Relaxed structures: SiC

In SiC, every Si atom was replaced by Ti, Sn, Hf or Ta. Each began in the structure of SiC, and the atoms and the lattice relaxed within its symmetry.

HfC (P63/mmc), relaxed in PBEsol (GPAW):
{"group": "P6_3/mmc", "cell": {"a": 3.826, "c": 4.607}, "sites": [["C", "2d", "1/3", "2/3", 0.75], ["Hf", "2c", "1/3", "2/3", 0.25]]}
